Crystal record: Rb3AgNa2Li2Te4 (Fmm2)

Rb3AgNa2Li2Te4 was modelled from K2NaLiTe2 (P-4m2) by replacing 75% of the K by Rb in an ordered pattern, then replacing K by Ag.

Method
HSE06: hybrid DFT (VASP), gave the structure
r2SCAN: meta-GGA DFT (VASP), relaxed for itself
PET-OMat-S: machine-learned potential, relaxed for itself

Computing times, on virtual CPUs of a shared Intel Xeon server
Method | k-points | One run
HSE06 (VASP) | 2×2×2 | 4.4 min on 4 CPUs
r2SCAN (VASP) | 4×4×4 | 5.8 min on 2 CPUs
SCAN (VASP) | 4×4×4 | 6.6 min on 2 CPUs
B3LYP (VASP) | 2×2×2 | 1.7 min on 8 CPUs
PET-OMat-S | n/a | under 1 s on 1 CPU
One run is the wall time to compute the 12-atom cell from scratch, at fixed geometry with those k-points, plus any analysis of its bands, orbitals and charges, which differs between methods. Semilocal runs correct the energies, forces and stresses of HSE06 (VASP) for a coarse k-mesh, and a single run's time leaves them out.

A machine-learned potential finds that this structure, once disturbed, distorts and gains at least 49 meV per atom. Spin-orbit coupling is left out of the properties listed below, though the crystal holds Te. The HSE06 k-mesh is coarse, which can put its gap about 0.05 eV off.

Structure
{"space_group": "Fmm2 (No. 42)", "abc_angstrom": [9.817, 10.344, 15.979], "angles": [90, 90, 90], "sites": [["Li", "8c", 0, 0.2005, 0.2691], ["Na", "8d", 0.2687, 0, 0.2436], ["Rb", "8b", 0.25, 0.25, 0.0748], ["Rb", "4a", 0, 0, 0.9266], ["Ag", "4a", 0, 0, 0.44], ["Te", "8b", 0.25, 0.25, 0.3482], ["Te", "4a", 0, 0, 0.152], ["Te", "4a", 0, 0, 0.6101]]}

Properties
Property | HSE06 | r2SCAN | PET-OMat-S
Band gap (eV) | 1.72 | 1.37 | n/a
Formation energy (eV/atom) | −0.937 | −0.990 | −0.830
Volume per atom (Å³) | 33.81 | 33.56 | 34.33
Harmonic-mean electron mass (m_e) | 0.280 | 0.303 | n/a

In HSE06 the gap is direct; the valence edge is mainly Te p. PBEsol in the program VASP disagrees on the band gap, giving 0.88 eV. Local-orbital PBEsol+D3(BJ) in the program SIESTA disagrees on the band gap, giving 0.93 eV.

Stability
At 0 K, PET-OMat-S finds it unstable, with imaginary vibration at the zone centre (down to 53i cm⁻¹).